Monoclinic KTlAg6Se4 from first principles

This crystal was built from KAg3Se2 (C2/m) by replacing 50% of the K by Tl in an ordered pattern.

How was it computed?
VASP relaxed the cell in r2SCAN, with PBE PAW potentials (K_sv, Se, Ag, Tl_d), a 450 eV cutoff, Gaussian smearing of 0.02 eV. That geometry also served for the hybrid HSE03 (VASP). A copy was also relaxed with PBE (VASP).

Computing times, on virtual CPUs of a shared server
Method | k-points | One run
r2SCAN (VASP) | 5×5×3 | not given
r2SCAN (GPAW) | 5×5×3 | 12 min on 8 CPUs
PBE (VASP) | 5×5×3 | not given
LAK (VASP) | 5×5×3 | not given
HSE03 (VASP) | 3×3×2 | not given
One run is the wall time to compute the 12-atom cell from scratch, at fixed geometry with those k-points, plus any analysis of its bands, orbitals and charges, which differs between methods.

The HSE03 k-mesh misses a band edge, which was reached by a step of 0.17 eV along the r2SCAN bands. Spin-orbit coupling is left out of the properties listed below, though the crystal holds Tl.

Where are the atoms?
data_KTlAg6Se4
_symmetry_space_group_name_H-M 'Cm'
_symmetry_Int_Tables_number 8
_cell_length_a 16.513
_cell_length_b 4.348
_cell_length_c 8.877
_cell_angle_alpha 90
_cell_angle_beta 114.96
_cell_angle_gamma 90
loop_
_atom_site_label
_atom_site_fract_x
_atom_site_fract_y
_atom_site_fract_z
Tl1 0.1309 0 0.0505
K1 0.863 0 0.9511
Se1 0.484 0 0.7925
Se2 0.515 0 0.2064
Se3 0.2041 0 0.7065
Se4 0.7983 0 0.2929
Ag1 0.0582 0 0.4052
Ag2 0.9444 0 0.5976
Ag3 0.686 0 0.4309
Ag4 0.3113 0 0.5569
Ag5 0.5946 0 0.6519
Ag6 0.4104 0 0.3576

What does the calculation predict?
Band gap (eV): r2SCAN gives 0.67, HSE03 gives 0.98, PBE gives 0.39
Formation energy (eV/atom): r2SCAN gives −0.369, PBE gives −0.299
Volume per atom (Å³): r2SCAN gives 24.08, PBE gives 24.77
Harmonic-mean electron mass (m_e): r2SCAN gives 0.274, PBE gives 0.235

In r2SCAN the gap is indirect; the valence edge is mainly Se p and Ag d.

What is known of its stability?
At 0 K, the machine-learned potential MACE-MPA-0 finds no imaginary vibration in a supercell of 24 atoms.